Crystal record: TiMnAu4Zn2 (P4/mmm)

This crystal was built from MnAu2Zn (Fm-3m) by replacing 50% of the Mn by Fe in an ordered pattern, then replacing Fe by Ti.

How was it computed?
r2SCAN: meta-GGA DFT (VASP), gave the structure
PBEsol: plane-wave DFT (VASP), relaxed for itself
PET-OMat-S: machine-learned potential, relaxed for itself

Computing times, on virtual CPUs of a shared Intel Xeon server
Method | k-points | One run
r2SCAN (VASP) | 9×9×6 | not given
PBEsol (VASP) | 9×9×6 | not given
mBEEF (VASP) | 9×9×6 | not given
PET-OMat-S | n/a | under 1 s on 1 CPU
PBEsol+DMFT (w2dynamics) | 10×10×6 | 11 min on 8 CPUs
One run is the wall time to compute the 8-atom cell from scratch, at fixed geometry with those k-points, plus any analysis of its bands, orbitals and charges, which differs between methods. DMFT's k-points and times are for primitive cells, which can have fewer atoms, and one run covers its bands and all the iterations of its loop.

r2SCAN tends to overstate a metal's moments. The formation energy's elemental references include antiferromagnetic fcc Mn. The density of states is a broadened average over interpolated bands, and can be 20% or more from the value at the Fermi level itself. The spins were started parallel, and another order may lie lower.

Where are the atoms?
data_TiMnAu4Zn2
_symmetry_space_group_name_H-M 'P4/mmm'
_symmetry_Int_Tables_number 123
_cell_length_a 4.581
_cell_length_b 4.581
_cell_length_c 6.174
_cell_angle_alpha 90
_cell_angle_beta 90
_cell_angle_gamma 90
loop_
_atom_site_label
_atom_site_fract_x
_atom_site_fract_y
_atom_site_fract_z
Mn1 0 0 0
Ti1 0.5 0.5 0.5
Zn1 0 0 0.5
Zn2 0.5 0.5 0
Au1 0 0.5 0.2539

What does the calculation predict?
Formation energy (eV/atom): r2SCAN gives −0.325, PBEsol gives −0.231, PET-OMat-S gives −0.260
Spin moment per atom (μB): r2SCAN gives 0.55, PBEsol gives 0.47
Volume per atom (Å³): r2SCAN gives 16.20, PBEsol gives 15.68, PET-OMat-S gives 16.45
Bulk modulus (GPa): PET-OMat-S gives 118
Density of states at E_F (states/eV per atom): r2SCAN gives 0.51, PBEsol gives 0.57

It has no band gap in r2SCAN, and the states at the Fermi level are mainly Ti d and Au d. r2SCAN in the program GPAW has no result, as it didn't converge within the allowed steps. Dynamical mean-field theory (PBEsol+DMFT in w2dynamics; U = 6 eV and J = 0.76 eV on Mn d; U = 3.7 eV and J = 0.57 eV on Ti d) describes the paramagnet at 600 K. Such results depend on U and J. The paramagnet is a metal whose carriers scatter strongly off the large moments of Mn, so no mass enhancement is given. It has unscreened d moments of up to 3.7 μB.

What is known of its stability?
At 0 K, PET-OMat-S finds it unstable, with imaginary vibration at the zone centre (down to 26i cm⁻¹).